Relaxed structures: GeSiC2

Biaxial strain was applied to GeSiC2 in the (100) plane. Positive strain is tensile. Indices refer to the conventional cell of the ordered crystal (P-4m2). On the cubic axes of the simpler crystal in which Si and Ge aren't told apart, (100) is of the type {110}. The atoms and the rest of the lattice relaxed, so that the only stress is the imposed one.

GeSiC2 (P-4m2), -2% biaxial strain in the (100) plane, relaxed in PBEsol (Quantum ESPRESSO):
{"group": "Pmm2", "cell": {"a": 3.092, "b": 3.179, "c": 4.363}, "sites": [["C", "1b", 0, 0.5, 0.2655], ["C", "1c", 0.5, 0, 0.7379], ["Ge", "1d", 0.5, 0.5, 0.9981], ["Si", "1a", 0, 0, 0.4985]]}

GeSiC2 (P-4m2), -2% biaxial strain in the (100) plane, relaxed in PBE (VASP):
{"group": "Pmm2", "cell": {"a": 3.123, "b": 3.21, "c": 4.41}, "sites": [["C", "1b", 0, 0.5, 0.2682], ["C", "1c", 0.5, 0, 0.735], ["Ge", "1d", 0.5, 0.5, 0.9981], ["Si", "1a", 0, 0, 0.4987]]}

GeSiC2 (P-4m2), -1% biaxial strain in the (100) plane, relaxed in PBEsol (Quantum ESPRESSO):
{"group": "Pmm2", "cell": {"a": 3.124, "b": 3.166, "c": 4.408}, "sites": [["C", "1b", 0, 0.5, 0.2644], ["C", "1c", 0.5, 0, 0.7371], ["Ge", "1d", 0.5, 0.5, 0.9991], ["Si", "1a", 0, 0, 0.4993]]}

GeSiC2 (P-4m2), -1% biaxial strain in the (100) plane, relaxed in PBE (VASP):
{"group": "Pmm2", "cell": {"a": 3.155, "b": 3.197, "c": 4.455}, "sites": [["C", "1b", 0, 0.5, 0.2672], ["C", "1c", 0.5, 0, 0.7343], ["Ge", "1d", 0.5, 0.5, 0.9991], ["Si", "1a", 0, 0, 0.4994]]}

GeSiC2 (P-4m2), +1% biaxial strain in the (100) plane, relaxed in PBEsol (Quantum ESPRESSO):
{"group": "Pmm2", "cell": {"a": 3.145, "b": 3.187, "c": 4.497}, "sites": [["C", "1b", 0, 0.5, 0.2641], ["C", "1c", 0.5, 0, 0.7372], ["Ge", "1d", 0.5, 0.5, 0.9993], ["Si", "1a", 0, 0, 0.4995]]}

GeSiC2 (P-4m2), +1% biaxial strain in the (100) plane, relaxed in PBE (VASP):
{"group": "Pmm2", "cell": {"a": 3.177, "b": 3.218, "c": 4.545}, "sites": [["C", "1b", 0, 0.5, 0.2668], ["C", "1c", 0.5, 0, 0.7344], ["Ge", "1d", 0.5, 0.5, 0.9993], ["Si", "1a", 0, 0, 0.4995]]}

GeSiC2 (P-4m2), +2% biaxial strain in the (100) plane, relaxed in PBEsol (Quantum ESPRESSO):
{"group": "Pmm2", "cell": {"a": 3.137, "b": 3.218, "c": 4.541}, "sites": [["C", "1b", 0, 0.5, 0.2646], ["C", "1c", 0.5, 0, 0.7378], ["Ge", "1d", 0.5, 0.5, 0.9986], ["Si", "1a", 0, 0, 0.499]]}

GeSiC2 (P-4m2), +2% biaxial strain in the (100) plane, relaxed in PBE (VASP):
{"group": "Pmm2", "cell": {"a": 3.168, "b": 3.25, "c": 4.59}, "sites": [["C", "1b", 0, 0.5, 0.2671], ["C", "1c", 0.5, 0, 0.735], ["Ge", "1d", 0.5, 0.5, 0.9987], ["Si", "1a", 0, 0, 0.4992]]}

GeSiC2 (P-4m2), +2% biaxial strain in the (100) plane, other dimensions held, relaxed in PBEsol (Quantum ESPRESSO):
{"group": "Pmm2", "cell": {"a": 3.155, "b": 3.218, "c": 4.541}, "sites": [["C", "1b", 0, 0.5, 0.2643], ["C", "1c", 0.5, 0, 0.7374], ["Ge", "1d", 0.5, 0.5, 0.999], ["Si", "1a", 0, 0, 0.4993]]}

GeSiC2 (P-4m2), +2% biaxial strain in the (100) plane, other dimensions held, relaxed in PBE (VASP):
{"group": "Pmm2", "cell": {"a": 3.187, "b": 3.25, "c": 4.59}, "sites": [["C", "1b", 0, 0.5, 0.2669], ["C", "1c", 0.5, 0, 0.7347], ["Ge", "1d", 0.5, 0.5, 0.999], ["Si", "1a", 0, 0, 0.4994]]}
